Relaxed structures: Hf2ZrTiS8

Sheets with different numbers of (100) layers were taken from layered Hf2ZrTiS8, stacked as in the bulk. Indices refer to the conventional cell of the ordered crystal (C2/m). Each sheet stands free in vacuum, and its atoms and in-plane lattice relaxed.

A sheet of Hf2ZrTiS8 (C2/m), 1 layer, relaxed in PBE+D3(BJ) (VASP):
12
Lattice="3.5715 0 0 0 12.3359 0 0 0 15.9512" pbc="T T F"
S 0 1.086 6.513
S 1.786 10.241 6.486
S 1.786 4.197 6.554
S 0 7.091 6.56
Hf 0 9.186 7.942
Zr 1.786 0 7.976
Hf 0 3.15 8.01
Ti 1.786 6.168 7.976
S 0 5.245 9.391
S 1.786 8.139 9.397
S 0 11.25 9.438
S 1.786 2.094 9.466

A sheet of Hf2ZrTiS8 (C2/m), 2 layers, relaxed in PBE+D3(BJ) (VASP):
24
Lattice="3.5655 0 0 0 12.3151 0 0 0 21.6519" pbc="T T F"
S 0 1.083 6.477
S 1.783 4.204 6.539
S 1.783 10.209 6.47
S 0 7.069 6.57
Zr 1.783 0 7.944
Hf 0 9.168 7.935
Hf 0 3.142 7.975
Ti 1.783 6.159 8.001
S 1.783 2.084 9.43
S 0 5.214 9.396
S 1.783 8.131 9.401
S 0 11.242 9.413
S 0 7.148 12.222
S 1.783 10.305 12.239
S 0 1.101 12.251
S 1.783 4.018 12.256
Hf 1.783 0.064 13.717
Ti 0 3.073 13.651
Hf 1.783 6.09 13.677
Zr 0 9.233 13.707
S 1.783 2.163 15.082
S 0 5.028 15.113
S 1.783 8.149 15.175
S 0 11.338 15.182
